Relaxed structures: Ba2In4GeSn3

One point defect at a time was put into Ba2In4GeSn3: Ge-on-In antisite (site 1 of 3); In vacancy (site 3 of 3); In-on-Sn antisite (5-fold site). The perfect cell has 30 atoms. Its lattice was held, and the atoms relaxed.

Ba2In4GeSn3 (P-4m2), relaxed in r2SCAN:
{"group": "P-4m2", "cell": {"a": 5.287, "c": 10.937}, "sites": [["Ba", "2g", 0, 0.5, 0.7392], ["Ge", "1d", 0, 0, 0.5], ["In", "1a", 0, 0, 0], ["In", "1b", 0.5, 0.5, 0], ["In", "2g", 0, 0.5, 0.3893], ["Sn", "1c", 0.5, 0.5, 0.5], ["Sn", "2g", 0, 0.5, 0.1274]]}

Ba2In4GeSn3 (P-4m2), relaxed in PBEsol:
{"group": "P-4m2", "cell": {"a": 5.233, "c": 10.804}, "sites": [["Ba", "2g", 0, 0.5, 0.7402], ["Ge", "1d", 0, 0, 0.5], ["In", "1a", 0, 0, 0], ["In", "1b", 0.5, 0.5, 0], ["In", "2g", 0, 0.5, 0.389], ["Sn", "1c", 0.5, 0.5, 0.5], ["Sn", "2g", 0, 0.5, 0.1272]]}

A neutral Ge-on-In antisite (site 1 of 3) in Ba2In4GeSn3 (P-4m2), 30-atom cell, relaxed in r2SCAN:
{"group": "C222", "cell": {"a": 7.477, "b": 22.43, "c": 10.937}, "sites": [["Ba", "4k", 0.25, 0.25, 0.7389], ["Ba", "8l", 0.248, 0.0828, 0.2576], ["Ge", "2a", 0, 0, 0], ["Ge", "2d", 0, 0, 0.5], ["Ge", "4h", 0, 0.3341, 0.5], ["In", "2b", 0, 0.5, 0], ["In", "4g", 0, 0.1678, 0], ["In", "4g", 0, 0.3342, 0], ["In", "4k", 0.25, 0.25, 0.3904], ["In", "8l", 0.2497, 0.0826, 0.6145], ["Sn", "2c", 0, 0.5, 0.5], ["Sn", "4h", 0, 0.1654, 0.5], ["Sn", "4k", 0.25, 0.25, 0.1283], ["Sn", "8l", 0.242, 0.0811, 0.879]]}

A neutral Ge-on-In antisite (site 1 of 3) in Ba2In4GeSn3 (P-4m2), 30-atom cell, relaxed in PBEsol:
{"group": "C222", "cell": {"a": 7.401, "b": 22.203, "c": 10.804}, "sites": [["Ba", "4k", 0.25, 0.25, 0.7394], ["Ba", "8l", 0.2483, 0.083, 0.257], ["Ge", "2a", 0, 0, 0], ["Ge", "2d", 0, 0, 0.5], ["Ge", "4h", 0, 0.3343, 0.5], ["In", "2b", 0, 0.5, 0], ["In", "4g", 0, 0.1681, 0], ["In", "4g", 0, 0.3342, 0], ["In", "4k", 0.25, 0.25, 0.391], ["In", "8l", 0.25, 0.0827, 0.6151], ["Sn", "2c", 0, 0.5, 0.5], ["Sn", "4h", 0, 0.1653, 0.5], ["Sn", "4k", 0.25, 0.25, 0.1287], ["Sn", "8l", 0.241, 0.081, 0.8795]]}

A neutral In vacancy (site 3 of 3) in Ba2In4GeSn3 (P-4m2), 30-atom cell, relaxed in r2SCAN:
29
Lattice="-5.2867 -5.2867 0 0 0 -10.9373 10.5734 -5.2867 0" pbc="T T T"
In 0 -5.287 -10.914
In 2.643 -2.643 -10.933
Sn 7.93 -5.287 -9.575
Sn -2.656 -5.291 -9.517
Sn 2.656 -5.282 -9.517
Ba 5.287 -7.93 -8.179
Ba 5.369 -2.694 -8.056
Ba -0.082 -2.593 -8.056
In 7.93 -5.287 -6.71
In 2.694 -5.365 -6.639
In -2.694 -5.208 -6.639
Ge 0 -5.287 -5.504
Ge 5.389 -5.325 -5.422
Ge 10.471 -5.248 -5.422
Sn 2.643 -2.643 -5.437
Sn 3.186 -7.996 -5.225
Sn 7.388 -7.864 -5.225
In 0.174 -7.913 -4.306
In -0.174 -2.661 -4.306
Ba -2.685 -5.326 -2.845
Ba 7.93 -5.287 -2.774
Ba 2.685 -5.247 -2.845
Sn 5.287 -7.93 -1.786
Sn 0.032 -7.937 -1.4
Sn -0.032 -2.637 -1.4
In 5.286 -10.482 -0.061
In 2.739 -7.912 -0.057
In 7.834 -7.949 -0.057
In 5.287 -5.379 -0.061

A neutral In vacancy (site 3 of 3) in Ba2In4GeSn3 (P-4m2), 30-atom cell, relaxed in PBEsol:
29
Lattice="-5.2333 -5.2333 0 0 0 -10.8043 10.4667 -5.2333 0" pbc="T T T"
In 0 -5.233 -10.755
In 2.617 -2.617 -10.772
Sn 2.655 -5.26 -9.397
Sn -2.655 -5.207 -9.397
Sn 7.85 -5.233 -9.424
Ba 5.233 -7.85 -8.128
Ba 5.291 -2.681 -7.983
Ba -0.057 -2.552 -7.983
In 2.643 -5.342 -6.53
In 7.85 -5.233 -6.542
In -2.643 -5.124 -6.53
Ge 0 -5.233 -5.436
Ge 5.178 -10.416 -5.329
Ge 5.289 -5.284 -5.329
Sn 2.617 -2.617 -5.348
Sn 3.424 -7.888 -5.036
Sn 7.043 -7.812 -5.036
In 0.258 -7.836 -4.305
In -0.258 -2.631 -4.305
Ba -2.595 -5.316 -2.77
Ba 2.595 -5.151 -2.77
Ba 7.85 -5.233 -2.726
Sn 5.233 -7.85 -1.956
Sn 0.012 -7.85 -1.409
Sn -0.012 -2.616 -1.409
In 5.218 -10.356 -0.116
In 7.751 -7.854 -0.11
In 2.715 -7.846 -0.11
In 5.249 -5.344 -0.116

A neutral In-on-Sn antisite (5-fold site) in Ba2In4GeSn3 (P-4m2), 30-atom cell, relaxed in r2SCAN:
30
Lattice="-5.2867 -5.2867 0 0 0 -10.9373 10.5734 -5.2867 0" pbc="T T T"
Sn -2.643 -5.282 -9.541
Sn 2.643 -5.292 -9.541
Sn 7.93 -5.287 -9.525
Ba 5.287 -7.93 -8.072
Ba 5.3 -2.676 -8.114
Ba -0.013 -2.61 -8.114
In -2.616 -5.298 -6.69
In 2.616 -5.275 -6.69
In 7.93 -5.287 -6.68
Sn 2.648 -7.925 -5.476
Ge -5.278 -5.276 -5.481
Ge 5.278 -5.297 -5.481
Sn -2.648 -2.649 -5.476
Sn 2.643 -2.643 -5.455
Ge 0 -5.287 -5.447
In 5.287 -7.93 -4.227
In 5.295 -2.659 -4.238
In -0.008 -2.627 -4.238
Ba 7.93 -5.287 -2.851
Ba -2.659 -5.271 -2.843
Ba 2.659 -5.303 -2.843
In 5.287 -7.93 -1.42
Sn 5.298 -2.658 -1.372
Sn -0.011 -2.629 -1.372
In 5.28 -10.527 -0.013
In 2.686 -7.939 -0.015
In 7.887 -7.921 -0.015
In 0 -5.287 -0.003
In 5.294 -5.333 -0.013
In 2.643 -2.643 0

A neutral In-on-Sn antisite (5-fold site) in Ba2In4GeSn3 (P-4m2), 30-atom cell, relaxed in PBEsol:
30
Lattice="-5.2333 -5.2333 0 0 0 -10.8043 10.4667 -5.2333 0" pbc="T T T"
Sn -2.618 -5.227 -9.428
Sn 2.618 -5.239 -9.428
Sn 7.85 -5.233 -9.409
Ba 5.233 -7.85 -7.984
Ba -0.013 -2.585 -8.026
Ba 5.246 -2.649 -8.026
In -2.59 -5.246 -6.609
In 2.59 -5.22 -6.609
In 7.85 -5.233 -6.595
Sn 2.621 -7.842 -5.41
Ge -5.223 -5.224 -5.414
Ge 0 -5.233 -5.378
Ge 5.223 -5.243 -5.414
Sn -2.621 -2.624 -5.41
Sn 2.617 -2.617 -5.386
In 5.233 -7.85 -4.179
In -0.009 -2.599 -4.186
In 5.243 -2.634 -4.186
Ba -2.63 -5.219 -2.798
Ba 2.63 -5.248 -2.798
Ba 7.85 -5.233 -2.809
In 5.233 -7.85 -1.405
Sn -0.014 -2.599 -1.353
Sn 5.248 -2.635 -1.353
In 5.225 -10.419 -0.012
In 2.661 -7.86 -0.014
In 7.806 -7.84 -0.014
In 5.241 -5.281 -0.012
In 0 -5.233 -0.004
In 2.617 -2.617 -0.002
